Relaxed structures: SnGe7C2

Biaxial strain was applied to SnGe7C2 in the (100) plane. Positive strain is tensile. Indices refer to the conventional cell of the ordered crystal (I-4m2). The atoms and the rest of the lattice relaxed, so that the only stress is the imposed one.

SnGe7C2 (I-4m2), relaxed in vdW-DF3-opt1 (Quantum ESPRESSO):
{"group": "I-4m2", "cell": {"a": 3.72, "c": 27.696}, "sites": [["C", "4f", 0, 0.5, 0.147], ["Ge", "2b", 0, 0, 0.5], ["Ge", "4e", 0, 0, 0.1082], ["Ge", "4e", 0, 0, 0.3161], ["Ge", "4f", 0, 0.5, 0.5539], ["Sn", "2d", 0, 0.5, 0.75]]}

SnGe7C2 (I-4m2), relaxed in vdW-DF-cx (VASP):
{"group": "I-4m2", "cell": {"a": 3.747, "c": 27.922}, "sites": [["C", "4f", 0, 0.5, 0.1474], ["Ge", "2b", 0, 0, 0.5], ["Ge", "4e", 0, 0, 0.109], ["Ge", "4e", 0, 0, 0.3158], ["Ge", "4f", 0, 0.5, 0.5543], ["Sn", "2d", 0, 0.5, 0.75]]}

SnGe7C2 (I-4m2), relaxed in r2SCAN+D3(BJ) (our DFT code):
{"group": "I-4m2", "cell": {"a": 3.711, "c": 27.455}, "sites": [["C", "4f", 0, 0.5, 0.1472], ["Ge", "2b", 0, 0, 0.5], ["Ge", "4e", 0, 0, 0.1083], ["Ge", "4e", 0, 0, 0.3157], ["Ge", "4f", 0, 0.5, 0.554], ["Sn", "2d", 0, 0.5, 0.75]]}

SnGe7C2 (I-4m2), relaxed in HSE06 (our DFT code) (doubtful: the cells may differ in a second way, such as a distortion that only some of them made, so their differences needn't come from the stated change):
{"group": "I-4m2", "cell": {"a": 3.72, "c": 27.546}, "sites": [["C", "4f", 0, 0.5, 0.1475], ["Ge", "2b", 0, 0, 0.5], ["Ge", "4e", 0, 0, 0.1088], ["Ge", "4e", 0, 0, 0.3156], ["Ge", "4f", 0, 0.5, 0.5542], ["Sn", "2d", 0, 0.5, 0.75]]}

SnGe7C2 (I-4m2), relaxed in LDA (CP2K):
{"group": "I-4m2", "cell": {"a": 3.657, "c": 27.12}, "sites": [["C", "4f", 0, 0.5, 0.1474], ["Ge", "2b", 0, 0, 0.5], ["Ge", "4e", 0, 0, 0.1086], ["Ge", "4e", 0, 0, 0.3156], ["Ge", "4f", 0, 0.5, 0.5541], ["Sn", "2d", 0, 0.5, 0.75]]}

SnGe7C2 (I-4m2), -1% biaxial strain in the (100) plane, relaxed in r2SCAN (our DFT code):
{"group": "Imm2", "cell": {"a": 3.688, "b": 3.765, "c": 27.292}, "sites": [["C", "2b", 0, 0.5, 0.6474], ["C", "2b", 0, 0.5, 0.8528], ["Ge", "2a", 0, 0, 0.1083], ["Ge", "2a", 0, 0, 0.3149], ["Ge", "2a", 0, 0, 0.4997], ["Ge", "2a", 0, 0, 0.6843], ["Ge", "2a", 0, 0, 0.8913], ["Ge", "2b", 0, 0.5, 0.0544], ["Ge", "2b", 0, 0.5, 0.4462], ["Sn", "2b", 0, 0.5, 0.2507]]}

SnGe7C2 (I-4m2), -1% biaxial strain in the (100) plane, relaxed in PBEsol (our DFT code):
{"group": "Imm2", "cell": {"a": 3.67, "b": 3.735, "c": 27.348}, "sites": [["C", "2a", 0, 0, 0.6474], ["C", "2a", 0, 0, 0.8528], ["Ge", "2a", 0, 0, 0.0546], ["Ge", "2a", 0, 0, 0.4461], ["Ge", "2b", 0, 0.5, 0.1089], ["Ge", "2b", 0, 0.5, 0.316], ["Ge", "2b", 0, 0.5, 0.4998], ["Ge", "2b", 0, 0.5, 0.6834], ["Ge", "2b", 0, 0.5, 0.8909], ["Sn", "2a", 0, 0, 0.2502]]}

SnGe7C2 (I-4m2), -1% biaxial strain in the (100) plane, relaxed in HSE06 (our DFT code) (doubtful: the cells may differ in a second way, such as a distortion that only some of them made, so their differences needn't come from the stated change):
{"group": "Imm2", "cell": {"a": 3.682, "b": 3.778, "c": 27.275}, "sites": [["C", "2a", 0, 0, 0.6478], ["C", "2a", 0, 0, 0.8525], ["Ge", "2a", 0, 0, 0.0547], ["Ge", "2a", 0, 0, 0.4461], ["Ge", "2b", 0, 0.5, 0.1088], ["Ge", "2b", 0, 0.5, 0.314], ["Ge", "2b", 0, 0.5, 0.4996], ["Ge", "2b", 0, 0.5, 0.6845], ["Ge", "2b", 0, 0.5, 0.8906], ["Sn", "2a", 0, 0, 0.2513]]}

SnGe7C2 (I-4m2), -1% biaxial strain in the (100) plane, relaxed in LDA (CP2K):
{"group": "Imm2", "cell": {"a": 3.621, "b": 3.714, "c": 26.846}, "sites": [["C", "2a", 0, 0, 0.6479], ["C", "2a", 0, 0, 0.8524], ["Ge", "2a", 0, 0, 0.0547], ["Ge", "2a", 0, 0, 0.4461], ["Ge", "2b", 0, 0.5, 0.1087], ["Ge", "2b", 0, 0.5, 0.314], ["Ge", "2b", 0, 0.5, 0.4997], ["Ge", "2b", 0, 0.5, 0.6847], ["Ge", "2b", 0, 0.5, 0.8908], ["Sn", "2a", 0, 0, 0.2511]]}

SnGe7C2 (I-4m2), +1% biaxial strain in the (100) plane, relaxed in r2SCAN (our DFT code):
{"group": "Imm2", "cell": {"a": 3.699, "b": 3.763, "c": 27.843}, "sites": [["C", "2b", 0, 0.5, 0.6471], ["C", "2b", 0, 0.5, 0.8529], ["Ge", "2a", 0, 0, 0.108], ["Ge", "2a", 0, 0, 0.3153], ["Ge", "2a", 0, 0, 0.4998], ["Ge", "2a", 0, 0, 0.6841], ["Ge", "2a", 0, 0, 0.8918], ["Ge", "2b", 0, 0.5, 0.0541], ["Ge", "2b", 0, 0.5, 0.4464], ["Sn", "2b", 0, 0.5, 0.2504]]}

SnGe7C2 (I-4m2), +1% biaxial strain in the (100) plane, relaxed in PBEsol (our DFT code):
{"group": "Imm2", "cell": {"a": 3.683, "b": 3.744, "c": 27.901}, "sites": [["C", "2a", 0, 0, 0.6472], ["C", "2a", 0, 0, 0.853], ["Ge", "2a", 0, 0, 0.0544], ["Ge", "2a", 0, 0, 0.4462], ["Ge", "2b", 0, 0.5, 0.1086], ["Ge", "2b", 0, 0.5, 0.316], ["Ge", "2b", 0, 0.5, 0.4998], ["Ge", "2b", 0, 0.5, 0.6835], ["Ge", "2b", 0, 0.5, 0.8912], ["Sn", "2a", 0, 0, 0.2502]]}

SnGe7C2 (I-4m2), +1% biaxial strain in the (100) plane, relaxed in HSE06 (our DFT code) (doubtful: the cells may differ in a second way, such as a distortion that only some of them made, so their differences needn't come from the stated change):
{"group": "Imm2", "cell": {"a": 3.673, "b": 3.757, "c": 27.826}, "sites": [["C", "2b", 0, 0.5, 0.6477], ["C", "2b", 0, 0.5, 0.8525], ["Ge", "2a", 0, 0, 0.1087], ["Ge", "2a", 0, 0, 0.3143], ["Ge", "2a", 0, 0, 0.4997], ["Ge", "2a", 0, 0, 0.6846], ["Ge", "2a", 0, 0, 0.8908], ["Ge", "2b", 0, 0.5, 0.0545], ["Ge", "2b", 0, 0.5, 0.4461], ["Sn", "2b", 0, 0.5, 0.2511]]}

SnGe7C2 (I-4m2), +1% biaxial strain in the (100) plane, relaxed in LDA (CP2K):
{"group": "Imm2", "cell": {"a": 3.627, "b": 3.694, "c": 27.389}, "sites": [["C", "2a", 0, 0, 0.6475], ["C", "2a", 0, 0, 0.8527], ["Ge", "2a", 0, 0, 0.0544], ["Ge", "2a", 0, 0, 0.4462], ["Ge", "2b", 0, 0.5, 0.1084], ["Ge", "2b", 0, 0.5, 0.315], ["Ge", "2b", 0, 0.5, 0.4998], ["Ge", "2b", 0, 0.5, 0.6842], ["Ge", "2b", 0, 0.5, 0.8914], ["Sn", "2a", 0, 0, 0.2505]]}

SnGe7C2 (I-4m2), +2% biaxial strain in the (100) plane, relaxed in r2SCAN (our DFT code):
{"group": "Imm2", "cell": {"a": 3.678, "b": 3.8, "c": 28.119}, "sites": [["C", "2a", 0, 0, 0.6471], ["C", "2a", 0, 0, 0.853], ["Ge", "2a", 0, 0, 0.0543], ["Ge", "2a", 0, 0, 0.4467], ["Ge", "2b", 0, 0.5, 0.1079], ["Ge", "2b", 0, 0.5, 0.3149], ["Ge", "2b", 0, 0.5, 0.4997], ["Ge", "2b", 0, 0.5, 0.684], ["Ge", "2b", 0, 0.5, 0.8918], ["Sn", "2a", 0, 0, 0.2507]]}

SnGe7C2 (I-4m2), +2% biaxial strain in the (100) plane, relaxed in PBEsol (our DFT code):
{"group": "Imm2", "cell": {"a": 3.628, "b": 3.781, "c": 28.177}, "sites": [["C", "2b", 0, 0.5, 0.6474], ["C", "2b", 0, 0.5, 0.8531], ["Ge", "2a", 0, 0, 0.1089], ["Ge", "2a", 0, 0, 0.3156], ["Ge", "2a", 0, 0, 0.4994], ["Ge", "2a", 0, 0, 0.6829], ["Ge", "2a", 0, 0, 0.8901], ["Ge", "2b", 0, 0.5, 0.0552], ["Ge", "2b", 0, 0.5, 0.4469], ["Sn", "2b", 0, 0.5, 0.2505]]}

SnGe7C2 (I-4m2), +2% biaxial strain in the (100) plane, relaxed in vdW-DF3-opt1 (Quantum ESPRESSO):
{"group": "Imm2", "cell": {"a": 3.666, "b": 3.794, "c": 28.251}, "sites": [["C", "2a", 0, 0, 0.647], ["C", "2a", 0, 0, 0.8533], ["Ge", "2a", 0, 0, 0.0544], ["Ge", "2a", 0, 0, 0.4468], ["Ge", "2b", 0, 0.5, 0.108], ["Ge", "2b", 0, 0.5, 0.3156], ["Ge", "2b", 0, 0.5, 0.4995], ["Ge", "2b", 0, 0.5, 0.6834], ["Ge", "2b", 0, 0.5, 0.8915], ["Sn", "2a", 0, 0, 0.2504]]}

SnGe7C2 (I-4m2), +2% biaxial strain in the (100) plane, relaxed in vdW-DF-cx (VASP):
{"group": "Imm2", "cell": {"a": 3.659, "b": 3.821, "c": 28.483}, "sites": [["C", "2b", 0, 0.5, 0.6478], ["C", "2b", 0, 0.5, 0.8529], ["Ge", "2a", 0, 0, 0.1091], ["Ge", "2a", 0, 0, 0.3151], ["Ge", "2a", 0, 0, 0.4994], ["Ge", "2a", 0, 0, 0.6833], ["Ge", "2a", 0, 0, 0.8897], ["Ge", "2b", 0, 0.5, 0.0555], ["Ge", "2b", 0, 0.5, 0.4468], ["Sn", "2b", 0, 0.5, 0.2505]]}

SnGe7C2 (I-4m2), +2% biaxial strain in the (100) plane, relaxed in r2SCAN+D3(BJ) (our DFT code):
{"group": "Imm2", "cell": {"a": 3.66, "b": 3.785, "c": 28.004}, "sites": [["C", "2b", 0, 0.5, 0.6472], ["C", "2b", 0, 0.5, 0.8529], ["Ge", "2a", 0, 0, 0.1079], ["Ge", "2a", 0, 0, 0.3148], ["Ge", "2a", 0, 0, 0.4996], ["Ge", "2a", 0, 0, 0.6841], ["Ge", "2a", 0, 0, 0.8917], ["Ge", "2b", 0, 0.5, 0.0544], ["Ge", "2b", 0, 0.5, 0.4467], ["Sn", "2b", 0, 0.5, 0.2508]]}

SnGe7C2 (I-4m2), +2% biaxial strain in the (100) plane, relaxed in HSE06 (our DFT code) (doubtful: the cells may differ in a second way, such as a distortion that only some of them made, so their differences needn't come from the stated change):
{"group": "Imm2", "cell": {"a": 3.654, "b": 3.794, "c": 28.101}, "sites": [["C", "2b", 0, 0.5, 0.6477], ["C", "2b", 0, 0.5, 0.8524], ["Ge", "2a", 0, 0, 0.1085], ["Ge", "2a", 0, 0, 0.3139], ["Ge", "2a", 0, 0, 0.4995], ["Ge", "2a", 0, 0, 0.6846], ["Ge", "2a", 0, 0, 0.8908], ["Ge", "2b", 0, 0.5, 0.0547], ["Ge", "2b", 0, 0.5, 0.4463], ["Sn", "2b", 0, 0.5, 0.2514]]}

SnGe7C2 (I-4m2), +2% biaxial strain in the (100) plane, relaxed in LDA (CP2K):
{"group": "Imm2", "cell": {"a": 3.602, "b": 3.73, "c": 27.66}, "sites": [["C", "2a", 0, 0, 0.6475], ["C", "2a", 0, 0, 0.8526], ["Ge", "2a", 0, 0, 0.0546], ["Ge", "2a", 0, 0, 0.4465], ["Ge", "2b", 0, 0.5, 0.1084], ["Ge", "2b", 0, 0.5, 0.3144], ["Ge", "2b", 0, 0.5, 0.4996], ["Ge", "2b", 0, 0.5, 0.6842], ["Ge", "2b", 0, 0.5, 0.8912], ["Sn", "2a", 0, 0, 0.2509]]}

SnGe7C2 (I-4m2), +2% biaxial strain in the (100) plane, other dimensions held, relaxed in r2SCAN (our DFT code):
{"group": "Imm2", "cell": {"a": 3.725, "b": 3.8, "c": 28.119}, "sites": [["C", "2b", 0, 0.5, 0.647], ["C", "2b", 0, 0.5, 0.853], ["Ge", "2a", 0, 0, 0.1078], ["Ge", "2a", 0, 0, 0.3153], ["Ge", "2a", 0, 0, 0.4998], ["Ge", "2a", 0, 0, 0.6841], ["Ge", "2a", 0, 0, 0.892], ["Ge", "2b", 0, 0.5, 0.0541], ["Ge", "2b", 0, 0.5, 0.4465], ["Sn", "2b", 0, 0.5, 0.2504]]}

SnGe7C2 (I-4m2), +2% biaxial strain in the (100) plane, other dimensions held, relaxed in PBEsol (our DFT code):
{"group": "Imm2", "cell": {"a": 3.707, "b": 3.781, "c": 28.177}, "sites": [["C", "2b", 0, 0.5, 0.6471], ["C", "2b", 0, 0.5, 0.853], ["Ge", "2a", 0, 0, 0.1084], ["Ge", "2a", 0, 0, 0.3159], ["Ge", "2a", 0, 0, 0.4998], ["Ge", "2a", 0, 0, 0.6835], ["Ge", "2a", 0, 0, 0.8914], ["Ge", "2b", 0, 0.5, 0.0544], ["Ge", "2b", 0, 0.5, 0.4463], ["Sn", "2b", 0, 0.5, 0.2502]]}

SnGe7C2 (I-4m2), +2% biaxial strain in the (100) plane, other dimensions held, relaxed in HSE06 (our DFT code) (doubtful: the cells may differ in a second way, such as a distortion that only some of them made, so their differences needn't come from the stated change):
{"group": "Imm2", "cell": {"a": 3.72, "b": 3.794, "c": 28.101}, "sites": [["C", "2a", 0, 0, 0.6475], ["C", "2a", 0, 0, 0.8526], ["Ge", "2a", 0, 0, 0.0543], ["Ge", "2a", 0, 0, 0.4462], ["Ge", "2b", 0, 0.5, 0.1084], ["Ge", "2b", 0, 0.5, 0.3146], ["Ge", "2b", 0, 0.5, 0.4998], ["Ge", "2b", 0, 0.5, 0.6845], ["Ge", "2b", 0, 0.5, 0.8912], ["Sn", "2a", 0, 0, 0.2509]]}

SnGe7C2 (I-4m2), +2% biaxial strain in the (100) plane, other dimensions held, relaxed in LDA (CP2K):
{"group": "Imm2", "cell": {"a": 3.657, "b": 3.73, "c": 27.66}, "sites": [["C", "2a", 0, 0, 0.6473], ["C", "2a", 0, 0, 0.8527], ["Ge", "2a", 0, 0, 0.0543], ["Ge", "2a", 0, 0, 0.4463], ["Ge", "2b", 0, 0.5, 0.1082], ["Ge", "2b", 0, 0.5, 0.315], ["Ge", "2b", 0, 0.5, 0.4998], ["Ge", "2b", 0, 0.5, 0.6842], ["Ge", "2b", 0, 0.5, 0.8916], ["Sn", "2a", 0, 0, 0.2505]]}
